Relaxed structures: Al4TiGeO10

The amount of Si in Al4TiGeO10 was varied, by putting it in place of one Al atom (site 2 of 2) in cells of 48, 32 and 16 atoms. In each cell the atoms and the lattice relaxed.

Al4TiGeO10 (Amm2), relaxed in PBEsol:
{"group": "Amm2", "cell": {"a": 9.548, "b": 3.599, "c": 9.368}, "sites": [["Al", "4c", 0.1944, 0, 0.6399], ["Al", "4c", 0.312, 0, 0.3612], ["Ge", "2b", 0.5, 0, 0.6822], ["O", "2a", 0, 0, 0.7343], ["O", "2b", 0.5, 0, 0.2541], ["O", "4c", 0.1338, 0, 0.4546], ["O", "4c", 0.1847, 0, 0.1907], ["O", "4c", 0.329, 0, 0.8132], ["O", "4c", 0.3656, 0, 0.5481], ["Ti", "2a", 0, 0, 0.3142]]}

Al4TiGeO10 (Amm2), relaxed in r2SCAN+rVV10:
{"group": "Amm2", "cell": {"a": 9.54, "b": 3.576, "c": 9.328}, "sites": [["Al", "4c", 0.1952, 0, 0.6394], ["Al", "4c", 0.3126, 0, 0.3617], ["Ge", "2b", 0.5, 0, 0.6825], ["O", "2a", 0, 0, 0.7336], ["O", "2b", 0.5, 0, 0.2528], ["O", "4c", 0.1346, 0, 0.4546], ["O", "4c", 0.1855, 0, 0.1901], ["O", "4c", 0.3298, 0, 0.814], ["O", "4c", 0.3664, 0, 0.5485], ["Ti", "2a", 0, 0, 0.3145]]}

Si substituting for Al (site 2 of 2) in Al4TiGeO10 (Amm2), 8.33% Si, spin-polarized, relaxed in r2SCAN:
48
Lattice="0.0058 5.3411 -4.6702 0.0058 -5.3411 -4.6702 -9.5869 0 0.0118" pbc="T T T"
Ge -4.802 -1.763 -7.64
O -7.785 0 -7.564
Ge -4.802 1.763 -7.64
O -1.851 0 -7.496
O -0.01 -1.802 -7.218
O -0.01 1.802 -7.218
O -4.687 0 -6.945
O -6.398 -1.761 -6.401
Ti -9.54 0 -6.44
O -6.398 1.761 -6.401
O -3.107 -1.702 -6.312
O -3.107 1.702 -6.312
Al -6.599 -3.553 -5.954
Al -6.599 3.553 -5.954
Al -2.983 -3.545 -5.941
Al -6.626 0 -5.921
Si -2.91 0 -5.934
Al -2.983 3.545 -5.941
O -8.282 -3.552 -5.094
O -1.298 -3.598 -5.09
O -8.3 0 -5.065
O -1.384 0 -5.111
O -8.282 3.552 -5.094
O -1.298 3.598 -5.09
O -3.529 0 -4.288
O -6.072 -3.57 -4.214
O -3.503 -3.573 -4.184
O -6.067 0 -4.195
O -6.072 3.57 -4.214
O -3.503 3.573 -4.184
Al -7.725 -3.556 -3.381
Al -1.846 -3.557 -3.374
Al -7.719 0 -3.366
Al -1.882 0 -3.372
Al -7.725 3.556 -3.381
Al -1.846 3.557 -3.374
Ge -4.787 0 -2.951
O -7.774 -1.774 -2.873
O -1.837 -1.786 -2.877
O -7.774 1.774 -2.873
O -1.837 1.786 -2.877
O -0.022 0 -2.547
O -4.746 -1.826 -2.301
O -4.746 1.826 -2.301
Ti -0.009 -1.78 -1.756
O -3.208 0 -1.766
Ti -0.009 1.78 -1.756
O -6.352 0 -1.724

Si substituting for Al (site 2 of 2) in Al4TiGeO10 (Amm2), 8.33% Si, spin-polarized, relaxed in PBEsol:
48
Lattice="0.0086 5.3751 -4.6774 0.0086 -5.3751 -4.6774 -9.5622 0 0.0177" pbc="T T T"
Ge -4.777 -1.78 -7.639
O -7.765 0 -7.562
Ge -4.777 1.78 -7.639
O -1.845 0 -7.504
O -0.006 -1.796 -7.219
O -0.006 1.796 -7.219
O -4.654 0 -6.926
Ti -9.518 0 -6.45
O -6.381 -1.772 -6.406
O -6.381 1.772 -6.406
O -3.095 -1.723 -6.331
O -3.095 1.723 -6.331
Al -6.58 -3.576 -5.96
Al -2.962 -3.572 -5.952
Si -2.915 0 -5.958
Al -6.58 3.576 -5.96
Al -2.962 3.572 -5.952
Al -6.609 0 -5.932
O -8.262 -3.575 -5.095
O -1.282 -3.624 -5.097
O -8.298 0 -5.07
O -1.371 0 -5.131
O -8.262 3.575 -5.095
O -1.282 3.624 -5.097
O -3.512 0 -4.298
O -6.054 -3.601 -4.213
O -3.486 -3.594 -4.192
O -6.063 0 -4.202
O -6.054 3.601 -4.213
O -3.486 3.594 -4.192
Al -7.708 -3.58 -3.377
Al -1.831 -3.578 -3.376
Al -7.711 0 -3.354
Al -1.864 0 -3.376
Al -7.708 3.58 -3.377
Al -1.831 3.578 -3.376
Ge -4.777 0 -2.955
O -7.761 -1.791 -2.876
O -1.82 -1.797 -2.885
O -7.761 1.791 -2.876
O -1.82 1.797 -2.885
O -0.016 0 -2.551
O -4.739 -1.829 -2.286
O -4.739 1.829 -2.286
Ti -0.005 -1.79 -1.77
O -3.184 0 -1.776
Ti -0.005 1.79 -1.77
O -6.355 0 -1.73

Si substituting for Al (site 2 of 2) in Al4TiGeO10 (Amm2), 8.33% Si, spin-polarized, relaxed in r2SCAN+rVV10:
48
Lattice="0.0054 5.3346 -4.661 0.0054 -5.3346 -4.661 -9.5641 0 0.011" pbc="T T T"
Ge -4.791 -1.762 -7.62
O -7.763 0 -7.553
Ge -4.791 1.762 -7.62
O -1.851 0 -7.483
O -0.01 -1.798 -7.209
O -0.01 1.798 -7.209
O -4.678 0 -6.927
O -6.383 -1.76 -6.385
Ti -9.518 0 -6.431
O -6.383 1.76 -6.385
O -3.103 -1.702 -6.297
O -3.103 1.702 -6.297
Al -6.582 -3.549 -5.942
Al -2.978 -3.541 -5.929
Al -6.607 0 -5.911
Si -2.907 0 -5.922
Al -6.582 3.549 -5.942
Al -2.978 3.541 -5.929
O -1.293 -3.595 -5.082
O -8.264 -3.547 -5.086
O -8.283 0 -5.056
O -1.379 0 -5.101
O -8.264 3.547 -5.086
O -1.293 3.595 -5.082
O -3.522 0 -4.278
O -6.056 -3.565 -4.205
O -3.496 -3.569 -4.175
O -6.052 0 -4.187
O -6.056 3.565 -4.205
O -3.496 3.569 -4.175
Al -7.709 -3.552 -3.375
Al -1.84 -3.553 -3.368
Al -7.702 0 -3.36
Al -1.875 0 -3.365
Al -7.709 3.552 -3.375
Al -1.84 3.553 -3.368
O -7.755 -1.773 -2.872
O -1.834 -1.784 -2.875
Ge -4.776 0 -2.942
O -7.755 1.773 -2.872
O -1.834 1.784 -2.875
O -0.022 0 -2.547
O -4.736 -1.821 -2.295
O -4.736 1.821 -2.295
Ti -0.008 -1.778 -1.758
O -3.197 0 -1.759
Ti -0.008 1.778 -1.758
O -6.34 0 -1.717

Si substituting for Al (site 2 of 2) in Al4TiGeO10 (Amm2), 12.5% Si, spin-polarized, relaxed in r2SCAN:
32
Lattice="-0.0157 1.773 4.6709 -0.0185 -5.3265 4.6738 9.5984 0.0038 -0.0334" pbc="T T T"
Ge 4.774 -1.776 1.674
O 1.809 0.008 1.779
O 7.694 0.014 1.802
O 9.553 -1.794 2.041
O 4.914 -0.022 2.346
O 3.197 -1.764 2.931
Ti 0.015 0.003 2.88
O 6.469 -1.707 2.955
Al 6.602 -3.551 3.395
Al 2.972 -3.549 3.389
Al 2.93 0.002 3.397
Si 6.639 0.002 3.365
O 8.286 -3.567 4.22
O 1.297 -3.549 4.229
O 8.16 0.018 4.191
O 1.259 0.004 4.259
O 6.036 -0.035 5.043
O 3.51 -3.553 5.129
O 6.071 -3.521 5.144
O 3.481 0.001 5.122
Al 1.841 -3.546 5.933
Al 7.74 -3.535 5.922
Al 7.701 -0.011 5.935
Al 1.828 -0.006 5.959
Ge 4.779 -3.553 6.379
O 1.802 -1.782 6.459
O 7.702 -1.781 6.458
O 9.548 -3.524 6.723
O 4.854 -1.756 7.038
Ti 9.561 -1.775 7.537
O 3.223 -3.561 7.613
O 6.377 -3.621 7.699

Si substituting for Al (site 2 of 2) in Al4TiGeO10 (Amm2), 12.5% Si, spin-polarized, relaxed in PBEsol:
32
Lattice="-0.0158 1.7845 4.6732 -0.0168 -5.3603 4.6757 9.5869 0.0014 -0.0328" pbc="T T T"
Ge 4.774 -1.792 1.684
O 1.801 0.002 1.782
O 7.681 0.004 1.795
O 9.542 -1.788 2.053
O 4.919 -0.01 2.372
O 3.202 -1.775 2.931
O 6.448 -1.727 2.941
Ti 0.002 0 2.872
Si 6.618 0.001 3.346
Al 2.963 -3.571 3.387
Al 6.609 -3.576 3.396
Al 2.926 0 3.393
O 1.295 -3.564 4.241
O 8.282 -3.582 4.233
O 1.251 -0.007 4.249
O 8.16 0.001 4.172
O 6.037 -0.036 5.036
O 3.503 -3.584 5.129
O 6.068 -3.542 5.143
O 3.476 0.009 5.124
Al 7.731 -3.557 5.94
Al 7.701 -0.017 5.931
Al 1.839 -3.569 5.951
Al 1.818 -0.006 5.961
Ge 4.774 -3.57 6.38
O 1.794 -1.789 6.462
O 7.707 -1.788 6.459
O 9.537 -3.568 6.762
O 4.843 -1.779 7.057
Ti 9.556 -1.785 7.543
O 3.197 -3.585 7.607
O 6.403 -3.639 7.688

Si substituting for Al (site 2 of 2) in Al4TiGeO10 (Amm2), 12.5% Si, spin-polarized, relaxed in r2SCAN+rVV10:
32
Lattice="-0.0147 1.7707 4.6621 -0.0176 -5.3196 4.665 9.5767 0.0038 -0.0315" pbc="T T T"
Ge 4.763 -1.774 1.676
O 1.808 0.007 1.773
O 7.675 0.013 1.798
O 9.532 -1.791 2.035
O 4.901 -0.02 2.347
O 3.19 -1.762 2.93
Ti 0.016 0.003 2.871
O 6.452 -1.706 2.953
Al 2.967 -3.544 3.384
Al 6.587 -3.547 3.391
Al 2.927 0.002 3.391
Si 6.622 0.002 3.361
O 8.27 -3.563 4.213
O 1.294 -3.544 4.221
O 1.255 0.004 4.25
O 8.145 0.017 4.184
O 6.023 -0.035 5.036
O 3.504 -3.549 5.12
O 6.058 -3.516 5.136
O 3.476 0.001 5.113
Al 1.836 -3.541 5.923
Al 7.725 -3.531 5.913
Al 1.824 -0.006 5.947
Al 7.688 -0.011 5.925
Ge 4.769 -3.548 6.371
O 1.801 -1.779 6.444
O 7.685 -1.778 6.444
O 9.529 -3.521 6.708
O 4.843 -1.755 7.028
Ti 9.542 -1.773 7.521
O 3.215 -3.556 7.603
O 6.366 -3.616 7.689

Si substituting for Al (site 2 of 2) in Al4TiGeO10 (Amm2), 25% Si, spin-polarized, relaxed in r2SCAN:
16
Lattice="0 3.5174 0 -0.1044 -1.7587 4.6427 10.0112 0 -0.2128" pbc="T T T"
O 6.38 1.759 0.133
O 3.611 1.759 0.395
Al 8.049 1.759 1.115
Al 1.971 1.759 1.319
Ge 5.067 1.759 1.419
O 7.983 0 1.62
O 1.724 0 1.771
O 9.819 1.759 1.943
O 5.303 0 2.182
Ti 9.924 0 2.714
O 6.963 1.759 2.84
O 3.045 1.759 2.911
Si 6.965 0 3.163
Al 2.793 0 3.378
O 8.491 0 4.033
O 1.179 0 4.288

Si substituting for Al (site 2 of 2) in Al4TiGeO10 (Amm2), 25% Si, spin-polarized, relaxed in PBEsol:
16
Lattice="0 3.5571 0 -0.0763 -1.7785 4.6416 9.95 0 -0.1537" pbc="T T T"
O 6.364 1.779 0.185
O 3.564 1.779 0.393
Al 7.998 1.779 1.174
Al 1.929 1.779 1.32
Ge 5.007 1.779 1.491
O 7.989 0 1.665
O 1.707 0 1.757
O 9.813 1.779 2.015
O 5.278 0 2.276
Ti 9.879 0 2.761
O 3.005 1.779 2.908
O 6.996 1.779 2.885
Si 6.932 0 3.208
Al 2.812 0 3.366
O 8.5 0 4.075
O 1.165 0 4.27

Si substituting for Al (site 2 of 2) in Al4TiGeO10 (Amm2), 25% Si, spin-polarized, relaxed in r2SCAN+rVV10:
16
Lattice="0 3.4744 0 -0.0397 -1.7372 4.7087 9.6634 0 -0.0841" pbc="T T T"
O 6.088 1.737 0.359
O 3.505 1.737 0.483
Al 7.792 1.737 1.195
Al 1.794 1.737 1.251
Ge 4.801 1.737 1.673
O 1.856 0 1.833
O 7.665 0 1.817
O 9.599 1.737 1.833
O 5.055 0 2.342
Ti -0.018 0 2.884
O 3.345 1.737 2.999
O 6.477 1.737 3.044
Si 6.667 0 3.383
Al 2.919 0 3.453
O 8.18 0 4.181
O 1.265 0 4.266
